Relaxed structures: SnSe

Films of SnSe with (001) faces were cut to different thicknesses. Each has the bulk's composition, and bare surfaces. The in-plane lattice was held at the bulk's, and all atoms relaxed.

The (001) surface of SnSe (Fm-3m), 6.0 Å film, relaxed in PBE (VASP):
4
Lattice="4.2832 0 0 0 4.2832 0 0 0 16.0168" pbc="T T F"
Se 0 0 6.647
Sn 2.142 2.142 6.644
Sn 0 0 9.373
Se 2.142 2.142 9.37

The (001) surface of SnSe (Fm-3m), 9.1 Å film, relaxed in PBE (VASP):
6
Lattice="4.2832 0 0 0 4.2832 0 0 0 19.0336" pbc="T T F"
Se 0 0 6.571
Sn 2.142 2.142 6.612
Sn 0 0 9.517
Se 2.142 2.142 9.517
Sn 2.142 2.142 12.421
Se 0 0 12.463

The (001) surface of SnSe (Fm-3m), 12.1 Å film, relaxed in PBE (VASP):
8
Lattice="4.2832 0 0 0 4.2832 0 0 0 22.0505" pbc="T T F"
Se 0 0 6.51
Sn 2.142 2.142 6.542
Sn 0 0 9.283
Se 2.142 2.142 9.304
Se 0 0 12.747
Sn 2.142 2.142 12.768
Sn 0 0 15.508
Se 2.142 2.142 15.541

The (001) surface of SnSe (Fm-3m), 15.1 Å film, relaxed in PBE (VASP):
10
Lattice="4.2832 0 0 0 4.2832 0 0 0 25.0673" pbc="T T F"
Se 0 0 6.554
Sn 2.142 2.142 6.597
Sn 0 0 9.405
Se 2.142 2.142 9.426
Se 0 0 12.534
Sn 2.142 2.142 12.534
Se 2.142 2.142 15.642
Sn 0 0 15.662
Se 0 0 18.514
Sn 2.142 2.142 18.471
